Triclinic C16Cl8N2 from first principles

This crystal was built from C16H8N2 (P-1) by replacing H by Cl.

The geometry is from r2SCAN+D3(BJ) (our DFT code, 500 eV cutoff) under symmetry constraints. Values from the hybrid HSE06+D3(BJ) (our DFT code) follow a separate relaxation.

Computing times, on virtual CPUs of a shared AMD EPYC server
Method | k-points | One run
r2SCAN+D3(BJ) (our DFT code) | 5×3×2 | 75 s on 1 CPU
r2SCAN+rVV10 (VASP) | 5×3×2 | not given
TASK (VASP) | 5×3×2 | not given
DD-RSH-CAM (VASP) | 3×1×1 | not given
HSE06+D3(BJ) (our DFT code) | 4×2×2 | 2.2 min on 2 CPUs
One run is the wall time to compute the 26-atom cell from scratch, at fixed geometry with those k-points, plus any analysis of its bands, orbitals and charges, which differs between methods. One run of DD-RSH-CAM (VASP) leaves out the run for its permittivity. Semilocal runs correct the energies, forces and stresses of HSE06+D3(BJ) (our DFT code) for a coarse k-mesh, and a single run's time leaves them out.

An atom moved by 1.4 Å as the cell relaxed, so its bonds may not be those that it was built with. The cell's proportions changed by 39% as it relaxed. The formation energy's elemental references include diamond-cubic C. HSE06+D3(BJ) (our DFT code): In tests on layered crystals, this functional made a layer's own lattice about 1% too small, and put the layers about 3% too close. The HSE06+D3(BJ) k-mesh is coarse, which can put its gap about 0.05 eV off.

Triclinic, P-1 (No. 2), with a = 3.749 Å, b = 10.030 Å, c = 11.501 Å, α = 72.5°, β = 89.7°, γ = 86.9°
Cl 2i (0.589, 0.4356, 0.1674), 2i (0.159, 0.2785, 0.9723), 2i (0.223, 0.0341, 0.8615), 2i (0.524, 0.0795, 0.6066)
C 2i (0.606, 0.5587, 0.2421), 2i (0.289, 0.3103, 0.8244), 2i (0.305, 0.1983, 0.7726), 2i (0.402, 0.2218, 0.6525), 2i (0.437, 0.3618, 0.5748), 2i (0.535, 0.5281, 0.3698), 2i (0.447, 0.3943, 0.4459), 2i (0.300, 0.2963, 0.3946)
N 2i (0.131, 0.2224, 0.3601)

At 0 K, r2SCAN+D3(BJ) finds no imaginary vibration at the zone centre, though rVV10 in our DFT code finds almost no stiffness against one strain. In r2SCAN+D3(BJ) it is unstable against its elements.

Property | Method and value
Band gap (eV) | r2SCAN+D3(BJ) gives 1.25, HSE06+D3(BJ) gives 1.85
Formation energy (eV/atom) | r2SCAN+D3(BJ) gives 0.065, HSE06+D3(BJ) gives 0.131
Volume per atom (Å³) | r2SCAN+D3(BJ) gives 15.84, HSE06+D3(BJ) gives 16.11
Harmonic-mean electron mass (m_e) | r2SCAN+D3(BJ) gives 3.722, HSE06+D3(BJ) gives 4.444

In r2SCAN+D3(BJ) the gap is nearly direct; the valence edge is mainly C p and Cl p; the conduction edge is mainly C p. The hybrid DD-RSH-CAM in the program VASP disagrees on the band gap, giving 2.82 eV.